Au3AgSn3 (R-3)

The starting structure is a calculated one from the Alexandria database (agm005979515).

r2SCAN: meta-GGA DFT (our DFT code), gave the structure
PBEsol: plane-wave DFT (our DFT code), relaxed for itself
PET-MAD-S 1.6: machine-learned potential, relaxed for itself
HISS: hybrid DFT (our DFT code), at the r2SCAN geometry

Computing times, on virtual CPUs of a shared AMD EPYC server
Method | k-points | One run
r2SCAN (our DFT code) | 5×5×5 | 56 s on 2 CPUs
r2SCAN (VASP) | 5×5×5 | not given
PBEsol (our DFT code) | 5×5×5 | 72 s on 1 CPU
r2SCAN+SOC (our DFT code) | 5×5×5 | 79 s on 4 CPUs
HSE06 (our DFT code) | 5×5×5 | 2.3 min on 12 CPUs
HISS (our DFT code) | 5×5×5 | 62 s on 12 CPUs
PET-MAD-S 1.6 | n/a | under 1 s on 1 CPU
One run is the wall time to compute the 14-atom cell from scratch, at fixed geometry with those k-points, plus any analysis of its bands, orbitals and charges, which differs between methods.

HISS tends to make a metal's bands too wide and its moments too large, so a GGA is often nearer to measurement. HISS is a doubly range-separated hybrid on PBE, with exact exchange only at middle range. The density of states is a broadened average over interpolated bands, and can be 20% or more from the value at the Fermi level itself.

The crystal is trigonal (R-3). Its primitive cell in extended XYZ format, in Å:
14
Lattice="4.0538 2.3405 5.8045 -4.0538 2.3405 5.8045 0 -4.681 5.8045" pbc="T T T"
Ag 0 0 2.809
Ag 0 0 14.604
Sn -1.164 2.15 10.356
Sn 1.164 -2.15 7.058
Sn -1.28 -2.083 10.356
Sn 1.28 2.083 7.058
Sn 2.443 -0.067 10.356
Sn -2.443 0.067 7.058
Au -1.392 2.571 7.407
Au 1.392 -2.571 10.006
Au -1.531 -2.491 7.407
Au 1.531 2.491 10.006
Au 2.922 -0.08 7.407
Au -2.922 0.08 10.006

Property | r2SCAN | PBEsol | PET-MAD-S 1.6 | HISS
Formation energy (eV/atom) | −0.057 | −0.105 | −0.037 | n/a
Volume per atom (Å³) | 23.60 | 22.94 | 23.72 | n/a
Bulk modulus (GPa) | n/a | 67 | 65 | n/a
Density of states within 0.4 eV of E_F (states/eV per atom) | 0.34 | 0.35 | n/a | 0.29
Shear modulus (GPa) | n/a | 11 | 8 | n/a
Debye temperature from elasticity (K) | n/a | 118 | 103 | n/a

It has no band gap in r2SCAN. It has none in HSE06 or HISS either.

At 0 K, PBEsol finds no imaginary vibration at the zone centre.